Relaxed structures: AlBP2

In AlBP2, one B atom in 7 was replaced by Si, Ge or Hg. All runs used one cell of 28 atoms, in which the atoms and the lattice relaxed.

Si substituting for B in AlBP2 (R3m), 1 in 7, relaxed in PBEsol (GPAW):
{"group": "R3", "cell": {"a": 9.359, "c": 18.018}, "sites": [["Al", "3a", 0, 0, 0.5017], ["Al", "9b", 0.0511, 0.2482, 0.17], ["Al", "9b", 0.1419, 0.7158, 0.5001], ["B", "9b", 0.0429, 0.2319, 0.6693], ["B", "9b", 0.1439, 0.709, 0.001], ["P", "3a", 0, 0, 0.1251], ["P", "3a", 0, 0, 0.6347], ["P", "9b", 0.0451, 0.2382, 0.3013], ["P", "9b", 0.0488, 0.2381, 0.7786], ["P", "9b", 0.1245, 0.7199, 0.6318], ["P", "9b", 0.1438, 0.7134, 0.1101], ["Si", "3a", 0, 0, 0.002]]}

Ge substituting for B in AlBP2 (R3m), 1 in 7, relaxed in PBEsol (GPAW):
{"group": "R3", "cell": {"a": 9.433, "c": 17.937}, "sites": [["Al", "3a", 0, 0, 0.4985], ["Al", "9b", 0.0501, 0.8065, 0.1667], ["Al", "9b", 0.1368, 0.4183, 0.4971], ["B", "9b", 0.038, 0.8084, 0.6666], ["B", "9b", 0.1474, 0.4373, 0.9966], ["Ge", "3a", 0, 0, 0.0013], ["P", "3a", 0, 0, 0.3644], ["P", "3a", 0, 0, 0.8721], ["P", "9b", 0.047, 0.8115, 0.5571], ["P", "9b", 0.0566, 0.7808, 0.0354], ["P", "9b", 0.1383, 0.4283, 0.3653], ["P", "9b", 0.145, 0.4293, 0.8865]]}

Hg substituting for B in AlBP2 (R3m), 1 in 7, relaxed in PBEsol (GPAW):
{"group": "R3", "cell": {"a": 9.397, "c": 18.094}, "sites": [["Al", "3a", 0, 0, 0.4968], ["Al", "9b", 0.051, 0.8047, 0.1644], ["Al", "9b", 0.1398, 0.4209, 0.4955], ["B", "9b", 0.0344, 0.8068, 0.6671], ["B", "9b", 0.148, 0.4386, 0.9957], ["Hg", "3a", 0, 0, 0.0108], ["P", "3a", 0, 0, 0.3627], ["P", "3a", 0, 0, 0.8729], ["P", "9b", 0.047, 0.812, 0.5586], ["P", "9b", 0.0473, 0.6075, 0.7032], ["P", "9b", 0.1353, 0.4285, 0.3647], ["P", "9b", 0.1451, 0.4294, 0.8862]]}
